Relaxed structures: V2O5

Sheets with different numbers of (001) layers were taken from layered V2O5, stacked as in the bulk. Each sheet stands free in vacuum, and its atoms and in-plane lattice relaxed.

V2O5 (P21/m), relaxed in rev-vdW-DF2 (CP2K):
{"group": "P2_1/m", "cell": {"a": 6.314, "b": 3.561, "c": 7.193, "beta": 90.01}, "sites": [["O", "2e", 0.0391, 0.75, 0.7003], ["O", "2e", 0.144, 0.25, 0.9682], ["O", "2e", 0.2596, 0.75, 0.1928], ["O", "2e", 0.32, 0.25, 0.4918], ["O", "2e", 0.4407, 0.75, 0.8241], ["V", "2e", 0.1951, 0.75, 0.9006], ["V", "2e", 0.2555, 0.25, 0.279]]}

A sheet of V2O5 (P21/m), 1 layer, relaxed in rev-vdW-DF2 (CP2K):
14
Lattice="3.5555 0 0 0 6.2835 0 0 0 20.0685" pbc="T T F"
O 0.889 4.243 6.484
O 0.889 0.256 7.868
V 0.889 4.666 8.007
O 2.667 4.654 8.628
O 0.889 2.77 8.779
V 0.889 1.213 9.319
O 2.667 0.895 9.81
O 0.889 5.388 10.259
V 2.667 5.07 10.75
O 2.667 3.513 11.289
O 0.889 1.63 11.441
V 2.667 1.618 12.062
O 2.667 6.028 12.2
O 2.667 2.041 13.585

A sheet of V2O5 (P21/m), 2 layers, relaxed in rev-vdW-DF2 (CP2K):
28
Lattice="3.5584 0 0 0 6.2948 0 0 0 27.2945" pbc="T T F"
O 0.89 4.267 6.498
O 0.89 0.27 7.877
V 0.89 4.694 8.02
O 2.669 4.674 8.642
O 0.89 2.789 8.791
V 0.89 1.232 9.328
O 2.669 0.913 9.819
O 0.89 5.404 10.265
V 2.669 5.079 10.755
O 2.669 3.525 11.297
O 0.89 1.64 11.44
V 2.669 1.618 12.059
O 2.669 6.05 12.203
O 2.669 2.025 13.59
O 0.89 4.28 13.704
O 0.89 0.256 15.091
V 0.89 4.688 15.235
O 2.669 4.666 15.854
O 0.89 2.781 15.997
V 0.89 1.227 16.54
O 2.669 0.902 17.029
O 0.89 5.393 17.476
V 2.669 5.074 17.966
O 2.669 3.517 18.504
O 0.89 1.632 18.652
V 2.669 1.612 19.275
O 2.669 6.036 19.417
O 2.669 2.039 20.796
